Relaxed structures: KLaTiO4

Biaxial strain was applied to KLaTiO4 in the (001) plane. Positive strain is tensile. The atoms and the rest of the lattice relaxed, so that the only stress is the imposed one.

KLaTiO4 (P4/nmm), relaxed in r2SCAN (VASP):
{"group": "P4/nmm", "origin": 2, "cell": {"a": 3.839, "c": 13.495}, "sites": [["K", "2c", 0.25, 0.25, 0.4074], ["La", "2c", 0.25, 0.25, 0.1051], ["O", "2c", 0.25, 0.25, 0.612], ["O", "2c", 0.25, 0.25, 0.9312], ["O", "4f", 0.25, 0.75, 0.2276], ["Ti", "2c", 0.25, 0.25, 0.7415]]}

KLaTiO4 (P4/nmm), -1.6% biaxial strain in the (001) plane, relaxed in r2SCAN (VASP):
{"group": "P4/nmm", "origin": 2, "cell": {"a": 3.777, "c": 13.758}, "sites": [["K", "2c", 0.25, 0.25, 0.4098], ["La", "2c", 0.25, 0.25, 0.1044], ["O", "2c", 0.25, 0.25, 0.6118], ["O", "2c", 0.25, 0.25, 0.9324], ["O", "4f", 0.25, 0.75, 0.2274], ["Ti", "2c", 0.25, 0.25, 0.7392]]}

KLaTiO4 (P4/nmm), -1.6% biaxial strain in the (001) plane, relaxed in PBEsol (VASP):
{"group": "P4/nmm", "origin": 2, "cell": {"a": 3.758, "c": 13.679}, "sites": [["K", "2c", 0.25, 0.25, 0.4091], ["La", "2c", 0.25, 0.25, 0.1039], ["O", "2c", 0.25, 0.25, 0.6124], ["O", "2c", 0.25, 0.25, 0.9325], ["O", "4f", 0.25, 0.75, 0.2259], ["Ti", "2c", 0.25, 0.25, 0.7405]]}

KLaTiO4 (P4/nmm), -0.8% biaxial strain in the (001) plane, relaxed in r2SCAN (VASP):
{"group": "P4/nmm", "origin": 2, "cell": {"a": 3.808, "c": 13.624}, "sites": [["K", "2c", 0.25, 0.25, 0.4085], ["La", "2c", 0.25, 0.25, 0.1048], ["O", "2c", 0.25, 0.25, 0.6119], ["O", "2c", 0.25, 0.25, 0.9318], ["O", "4f", 0.25, 0.75, 0.2275], ["Ti", "2c", 0.25, 0.25, 0.7403]]}

KLaTiO4 (P4/nmm), -0.8% biaxial strain in the (001) plane, relaxed in PBEsol (VASP):
{"group": "P4/nmm", "origin": 2, "cell": {"a": 3.788, "c": 13.544}, "sites": [["K", "2c", 0.25, 0.25, 0.4079], ["La", "2c", 0.25, 0.25, 0.1043], ["O", "2c", 0.25, 0.25, 0.6124], ["O", "2c", 0.25, 0.25, 0.9319], ["O", "4f", 0.25, 0.75, 0.2261], ["Ti", "2c", 0.25, 0.25, 0.7416]]}

KLaTiO4 (P4/nmm), +0.8% biaxial strain in the (001) plane, relaxed in r2SCAN (VASP):
{"group": "P4/nmm", "origin": 2, "cell": {"a": 3.87, "c": 13.375}, "sites": [["K", "2c", 0.25, 0.25, 0.4063], ["La", "2c", 0.25, 0.25, 0.1055], ["O", "2c", 0.25, 0.25, 0.6122], ["O", "2c", 0.25, 0.25, 0.9306], ["O", "4f", 0.25, 0.75, 0.2275], ["Ti", "2c", 0.25, 0.25, 0.7426]]}

KLaTiO4 (P4/nmm), +0.8% biaxial strain in the (001) plane, relaxed in PBEsol (VASP):
{"group": "P4/nmm", "origin": 2, "cell": {"a": 3.849, "c": 13.296}, "sites": [["K", "2c", 0.25, 0.25, 0.4058], ["La", "2c", 0.25, 0.25, 0.1051], ["O", "2c", 0.25, 0.25, 0.6126], ["O", "2c", 0.25, 0.25, 0.9308], ["O", "4f", 0.25, 0.75, 0.2263], ["Ti", "2c", 0.25, 0.25, 0.7439]]}

KLaTiO4 (P4/nmm), +1.6% biaxial strain in the (001) plane, relaxed in r2SCAN (VASP):
{"group": "P4/nmm", "origin": 2, "cell": {"a": 3.9, "c": 13.262}, "sites": [["K", "2c", 0.25, 0.25, 0.4053], ["La", "2c", 0.25, 0.25, 0.1058], ["O", "2c", 0.25, 0.25, 0.6125], ["O", "2c", 0.25, 0.25, 0.9302], ["O", "4f", 0.25, 0.75, 0.2273], ["Ti", "2c", 0.25, 0.25, 0.744]]}

KLaTiO4 (P4/nmm), +1.6% biaxial strain in the (001) plane, relaxed in PBEsol (VASP):
{"group": "P4/nmm", "origin": 2, "cell": {"a": 3.88, "c": 13.184}, "sites": [["K", "2c", 0.25, 0.25, 0.4048], ["La", "2c", 0.25, 0.25, 0.1055], ["O", "2c", 0.25, 0.25, 0.6128], ["O", "2c", 0.25, 0.25, 0.9303], ["O", "4f", 0.25, 0.75, 0.2262], ["Ti", "2c", 0.25, 0.25, 0.745]]}

KLaTiO4 (P4/nmm), +1.6% biaxial strain in the (001) plane, other dimensions held, relaxed in r2SCAN (VASP):
{"group": "P4/nmm", "origin": 2, "cell": {"a": 3.9, "c": 13.495}, "sites": [["K", "2c", 0.25, 0.25, 0.4041], ["La", "2c", 0.25, 0.25, 0.1048], ["O", "2c", 0.25, 0.25, 0.6159], ["O", "2c", 0.25, 0.25, 0.9314], ["O", "4f", 0.25, 0.75, 0.2255], ["Ti", "2c", 0.25, 0.25, 0.7454]]}

KLaTiO4 (P4/nmm), +1.6% biaxial strain in the (001) plane, other dimensions held, relaxed in PBEsol (VASP):
{"group": "P4/nmm", "origin": 2, "cell": {"a": 3.88, "c": 13.416}, "sites": [["K", "2c", 0.25, 0.25, 0.4032], ["La", "2c", 0.25, 0.25, 0.1044], ["O", "2c", 0.25, 0.25, 0.6166], ["O", "2c", 0.25, 0.25, 0.9315], ["O", "4f", 0.25, 0.75, 0.2241], ["Ti", "2c", 0.25, 0.25, 0.7468]]}
